Relaxed structures: LaFe4P12

One point defect at a time was put into LaFe4P12: P vacancy; La-on-Fe antisite. The perfect cell has 34 atoms. Its lattice was held, and the atoms relaxed.

A neutral P vacancy in LaFe4P12 (Im-3), 34-atom cell, relaxed in PBEsol (VASP):
33
Lattice="0 0 7.7428 -7.7428 0 0 0 -7.7428 0" pbc="T T T"
P -5.02 -6.563 0.016
P -5.02 -1.18 0.016
P -2.434 -3.871 1.115
P -7.718 -5.029 1.167
P -7.718 -2.713 1.167
Fe -1.972 -5.791 1.929
Fe -1.972 -1.952 1.929
Fe -5.839 -5.87 1.971
Fe -5.839 -1.872 1.971
P -3.893 -6.604 2.709
P -3.893 -1.138 2.709
P -6.558 0 2.73
P -1.189 0 2.716
La -3.849 -3.871 3.847
P -6.606 -5.058 3.878
P -1.158 -5.054 3.881
P -6.606 -2.685 3.878
P -1.158 -2.688 3.881
P -6.552 0 5.023
P -1.192 0 5.005
P -3.878 -6.592 5.067
P -3.878 -1.151 5.067
Fe -5.808 -5.787 5.831
Fe -1.944 -5.809 5.809
Fe -5.808 -1.955 5.831
Fe -1.944 -1.933 5.809
P -5.012 -3.871 6.499
P -0.014 -5.021 6.561
P -2.7 -3.871 6.605
P -0.014 -2.722 6.561
P -2.742 -6.563 7.736
P -2.742 -1.179 7.736
La -0.025 0 7.712

A neutral La-on-Fe antisite in LaFe4P12 (Im-3), 34-atom cell, relaxed in PBEsol (VASP):
34
Lattice="0 0 7.7428 -7.7428 0 0 0 -7.7428 0" pbc="T T T"
P -2.594 -6.518 0.031
P -5.004 -1.167 0.014
P -2.731 -1.197 0.004
La -0.127 -0.098 0.182
P -4.735 -6.688 0.288
P -5.016 -3.825 1.139
P -7.739 -4.961 1.246
P -2.679 -3.846 1.172
P -7.718 -2.69 1.262
Fe -5.771 -5.768 1.932
Fe -5.788 -1.906 1.926
Fe -1.899 -5.771 1.962
Fe -1.924 -1.899 1.953
P -6.531 -7.688 2.625
P -3.807 -6.579 2.689
P -3.872 -1.125 2.693
P -1.252 -7.697 2.752
P -6.653 -4.885 3.648
P -6.621 -2.689 3.815
P -1.141 -5.007 3.878
La -3.877 -3.848 3.9
P -1.178 -2.686 3.894
P -7.047 -0.685 4.572
P -1.304 -7.719 5.038
P -3.6 -6.595 4.953
P -3.884 -1.114 5.039
La -6.157 -6.35 5.818
Fe -1.83 -5.764 5.843
Fe -5.806 -1.881 5.821
Fe -1.963 -1.897 5.822
P -5.039 -3.786 6.629
P -2.697 -3.827 6.628
P -0.012 -2.577 6.592
P -0.245 -4.697 6.821
